Crystal record: PbCa2NP (P4/mmm)

PbCa2NP was modelled from SrCa2NP (P4/mmm) by replacing Sr by Pb.

Method
We optimised the atoms and lattice with plane-wave r2SCAN in VASP, keeping the symmetry. We then ran RPA@r2SCAN (VASP) on the result. For comparison we relaxed it with PBEsol (Quantum ESPRESSO) and the machine-learned potential SevenNet-l3i5.

Computing times, on virtual CPUs of a shared Intel Xeon server
Method | k-points | One run
r2SCAN (VASP) | 9×9×8 | not given
r2SCAN (GPAW) | 9×9×8 | 3.5 min on 8 CPUs
PBEsol (Quantum ESPRESSO) | 9×9×8 | not given
rSCAN (VASP) | 9×9×8 | not given
RPA@r2SCAN (VASP) | n/a | not given
SevenNet-l3i5 | n/a | under 1 s on 1 CPU
One run is the wall time to compute the 5-atom cell from scratch, at fixed geometry with those k-points, plus any analysis of its bands, orbitals and charges, which differs between methods. The RPA's time for a cell covers about twenty starts of its program, on the primitive cell and several k-meshes, which count as one run.

A machine-learned potential finds that this structure, once disturbed, distorts and gains at least 76 meV per atom. The formation energy's elemental references include orthorhombic P. The RPA's numerical error is about 5 meV per atom in a crystal with a clear gap and 15 in one without, or at times three times that, so it doesn't resolve smaller differences. The density of states is a broadened average over interpolated bands, and can be 20% or more from the value at the Fermi level itself.

Structure
The crystal is tetragonal (P4/mmm). Its primitive cell in extended XYZ format, in Å:
5
Lattice="4.7691 0 0 0 4.7691 0 0 0 4.7842" pbc="T T T"
N 0 0 2.392
P 2.385 2.385 0
Ca 0 2.385 2.392
Ca 2.385 0 2.392
Pb 0 0 0

Properties
Property | r2SCAN | PBEsol | RPA@r2SCAN | SevenNet-l3i5
Formation energy (eV/atom) | −0.635 | −0.578 | −0.517 | −0.502
Volume per atom (Å³) | 21.76 | 21.12 | n/a | 22.00
Bulk modulus (GPa) | n/a | n/a | n/a | 56
Density of states at E_F (states/eV per atom) | 0.22 | 0.23 | n/a | n/a

It has no band gap in r2SCAN.

Stability
At 0 K, SevenNet-l3i5 finds it unstable, with imaginary vibration at the zone centre (down to 136i cm⁻¹).